Relaxed structures: Ta3Nb5P8

One point defect at a time was put into Ta3Nb5P8: Ta vacancy (site 1 of 2); Nb-on-Ta antisite (site 1 of 2); Nb-on-Ta antisite (site 2 of 2). The perfect cell has 32 atoms. Its lattice was held, and the atoms relaxed.

A neutral Ta vacancy (site 1 of 2) in Ta3Nb5P8 (P1), 32-atom cell, relaxed in r2SCAN:
31
Lattice="2.3568 5.7181 -0.0022 -7.0704 5.7181 0.0067 4.7046 0 9.4227" pbc="T T T"
P 0 0.968 0.005
Nb -4.716 5.726 0.006
Nb 1.185 2.851 1.182
P -1.189 3.814 1.171
Nb -1.18 8.578 1.203
P -3.542 9.531 1.209
Ta -2.352 5.719 2.356
Ta 2.355 5.73 2.354
P -4.736 6.634 2.381
P 0.004 6.668 2.36
Nb -1.189 2.858 3.534
P 1.219 3.791 3.542
Nb -3.489 8.527 3.516
P -1.167 9.593 3.527
Ta -0.001 5.717 4.715
P -2.355 6.62 4.733
P 2.34 6.653 4.693
Nb 1.145 2.824 5.933
P -1.222 3.82 5.896
P 3.479 3.832 5.884
Nb -1.212 8.563 5.87
Ta -2.354 5.74 7.084
Ta 2.345 5.715 7.056
P 4.724 6.628 7.061
P -0.005 6.681 7.064
Nb 3.518 2.854 8.227
Nb 1.183 8.578 8.234
P -1.165 9.52 8.234
P 1.176 3.825 8.251
Nb 4.71 5.712 9.419
P 2.352 6.674 9.421

A neutral Ta vacancy (site 1 of 2) in Ta3Nb5P8 (P1), 32-atom cell, relaxed in PBEsol:
31
Lattice="2.345 5.6439 -0.0027 -7.0344 5.6437 0.0079 4.679 0 9.3741" pbc="T T T"
P -0.002 0.955 0.003
Nb -4.692 5.656 0.017
Nb 1.18 2.813 1.179
P -1.179 3.756 1.158
Nb -1.174 8.474 1.197
P -3.524 9.399 1.2
Ta -2.336 5.647 2.341
Ta 2.338 5.654 2.336
P 0.002 6.584 2.347
P -4.71 6.533 2.396
Nb -1.18 2.823 3.514
P 1.208 3.736 3.525
Nb -3.478 8.425 3.507
P -1.17 9.485 3.523
Ta -0.003 5.646 4.691
P -2.369 6.521 4.711
P 2.351 6.557 4.668
P 3.475 3.813 5.84
Nb -1.212 8.454 5.844
Nb 1.148 2.796 5.893
P -1.213 3.755 5.865
Ta 2.326 5.65 7.026
P 4.699 6.533 6.995
P -0.01 6.594 7.03
Ta -2.34 5.657 7.054
Nb 3.5 2.822 8.175
P 1.167 3.769 8.212
Nb 1.174 8.468 8.198
P -1.163 9.385 8.199
Nb 4.685 5.641 9.361
P 2.34 6.589 9.375

A neutral Nb-on-Ta antisite (site 1 of 2) in Ta3Nb5P8 (P1), 32-atom cell, relaxed in r2SCAN:
32
Lattice="2.3568 5.7181 -0.0022 -7.0704 5.7181 0.0067 4.7046 0 9.4227" pbc="T T T"
P 0.001 0.944 0
Nb -4.714 5.712 0.004
Nb 0 5.712 0.001
Nb 1.172 2.857 1.179
P -1.185 3.807 1.181
Nb -1.184 8.573 1.181
P -3.541 9.526 1.183
Ta -2.356 5.717 2.362
Ta 2.357 5.719 2.353
P -4.713 6.662 2.36
P 0 6.662 2.359
Nb -1.182 2.859 3.537
P 1.179 3.814 3.534
Nb -3.536 8.575 3.539
P -1.178 9.528 3.534
Ta -0.005 5.714 4.713
P -2.358 6.662 4.716
P 2.351 6.664 4.71
Nb -2.362 11.432 4.716
Nb 1.169 2.858 5.893
P -1.187 3.816 5.894
P 3.526 3.808 5.891
Nb -1.186 8.576 5.892
Ta -2.366 5.72 7.074
Ta 2.347 5.717 7.065
P -0.007 6.662 7.067
P 4.705 6.662 7.066
Nb 3.531 2.857 8.245
P 1.176 3.807 8.247
Nb 1.174 8.574 8.246
P -1.181 9.526 8.248
P 2.348 6.66 9.424

A neutral Nb-on-Ta antisite (site 1 of 2) in Ta3Nb5P8 (P1), 32-atom cell, relaxed in PBEsol:
32
Lattice="2.345 5.6439 -0.0027 -7.0344 5.6437 0.0079 4.679 0 9.3741" pbc="T T T"
P 0.001 0.93 0
Nb -4.69 5.641 0.005
Nb 0 5.641 0
Nb 1.167 2.823 1.172
P -1.177 3.753 1.174
Nb -1.178 8.466 1.175
P -3.522 9.397 1.177
Ta -2.344 5.646 2.35
Ta 2.345 5.648 2.341
P -4.69 6.574 2.349
P 0 6.575 2.344
Nb -1.176 2.825 3.519
P 1.172 3.757 3.516
Nb -3.518 8.467 3.522
P -1.174 9.399 3.518
Ta -0.005 5.644 4.69
Nb 4.684 5.643 4.684
P -2.349 6.575 4.693
P 2.34 6.576 4.685
Nb 1.162 2.824 5.862
P -1.182 3.759 5.864
P 3.508 3.753 5.859
Nb -1.181 8.467 5.862
Ta -2.355 5.648 7.039
Ta 2.334 5.646 7.029
P -0.009 6.575 7.034
P 4.68 6.574 7.029
Nb 3.511 2.823 8.203
P 1.167 3.753 8.206
Nb 1.166 8.466 8.204
P -1.178 9.397 8.208
P 2.335 6.572 9.376

A neutral Nb-on-Ta antisite (site 2 of 2) in Ta3Nb5P8 (P1), 32-atom cell, relaxed in r2SCAN:
32
Lattice="2.3568 5.7181 -0.0022 -7.0704 5.7181 0.0067 4.7046 0 9.4227" pbc="T T T"
Nb -4.716 5.711 0.005
P -2.358 6.66 0.002
Nb 1.176 2.854 1.179
P -1.181 3.805 1.181
Nb -1.184 8.574 1.181
P -3.538 9.519 1.181
Ta -2.354 5.716 2.361
Nb 2.359 5.715 2.356
P -4.709 6.661 2.364
P -0.001 6.662 2.357
Nb -1.185 2.859 3.541
P 1.174 3.808 3.535
Nb -3.54 8.576 3.54
P -1.182 9.534 3.536
Ta -4.715 5.718 4.721
Ta -0.003 5.715 4.712
P -2.358 6.664 4.715
P 2.354 6.664 4.713
Nb 1.172 2.86 5.891
P -1.184 3.816 5.894
P 3.529 3.816 5.889
Nb -1.185 8.578 5.892
Ta -2.369 5.717 7.07
Ta 2.345 5.717 7.067
P -0.01 6.662 7.067
P 4.704 6.664 7.064
Nb 3.531 2.857 8.243
P 1.174 3.807 8.247
Nb 1.174 8.573 8.245
P -1.182 9.526 8.249
P 4.704 0.943 9.419
Nb 4.701 5.713 9.42

A neutral Nb-on-Ta antisite (site 2 of 2) in Ta3Nb5P8 (P1), 32-atom cell, relaxed in PBEsol:
32
Lattice="2.345 5.6439 -0.0027 -7.0344 5.6437 0.0079 4.679 0 9.3741" pbc="T T T"
Nb -4.692 5.641 0.006
P -2.346 6.572 0.003
Nb 1.17 2.82 1.172
P -1.174 3.751 1.174
Nb -1.177 8.466 1.175
P -3.52 9.392 1.176
Ta -2.342 5.645 2.349
Nb 2.347 5.644 2.343
P 0.002 6.574 2.342
P -4.687 6.572 2.35
Nb -1.179 2.824 3.522
P 1.169 3.753 3.516
Nb -3.522 8.468 3.522
P -1.176 9.402 3.518
Ta 2.343 0.003 4.69
Ta -0.003 5.645 4.688
P -2.347 6.577 4.691
P 2.342 6.576 4.686
Nb 1.165 2.826 5.861
P -1.18 3.759 5.864
P 3.51 3.759 5.858
Nb -1.18 8.469 5.863
Ta -2.358 5.646 7.036
Ta 2.331 5.646 7.03
P -0.011 6.574 7.034
P 4.679 6.577 7.03
Nb 3.51 2.823 8.202
P 1.165 3.753 8.206
Nb 1.166 8.465 8.204
P -1.179 9.397 8.209
P 4.678 0.928 9.373
Nb 4.676 5.642 9.372
